Hf4Tl2Sn (Cmmm)

Hf4Tl2Sn was modelled from Hf4Al3 (P6/mmm) by replacing Al by Tl, then replacing 33.3% of the Tl by Sn in an ordered pattern.

Method
PBEsol: plane-wave DFT (GPAW), gave the structure
PET-OMat-S: machine-learned potential, relaxed for itself

Computing times, on virtual CPUs of a shared server
Method | k-points | One run
PBEsol (GPAW) | 7×7×7 | 96 s on 6 CPUs
SCAN (VASP) | 7×7×7 | not given
PET-OMat-S | n/a | under 1 s on 1 CPU
One run is the wall time to compute the 7-atom cell from scratch, at fixed geometry with those k-points, plus any analysis of its bands, orbitals and charges, which differs between methods.

The density of states is a broadened average over interpolated bands, and can be 20% or more from the value at the Fermi level itself.

Structure
The crystal is orthorhombic (Cmmm). Its primitive cell in extended XYZ format, in Å:
7
Lattice="5.6845 0 0 -2.8422 4.9223 0 0 0 5.3937" pbc="T T T"
Sn 2.842 0 0
Tl -1.421 2.461 0
Tl 1.421 2.461 0
Hf 0 0 1.419
Hf 0 0 3.974
Hf 0 3.301 2.697
Hf 2.842 1.621 2.697

Stability
At 0 K, PET-OMat-S finds no imaginary vibration in a supercell of 56 atoms. Its PBEsol energy of mixing from Hf4Tl3 and Hf4Sn3 in the P6/mmm structure is −14 meV/atom.

Properties
Formation energy (eV/atom): PBEsol gives −0.023, PET-OMat-S gives 0.098
Volume per atom (Å³): PBEsol gives 21.56, PET-OMat-S gives 22.48
Bulk modulus (GPa): PET-OMat-S gives 102
Density of states within 0.4 eV of E_F (states/eV per atom): PBEsol gives 0.44

It has no band gap in PBEsol, and the states at the Fermi level are mainly Hf d.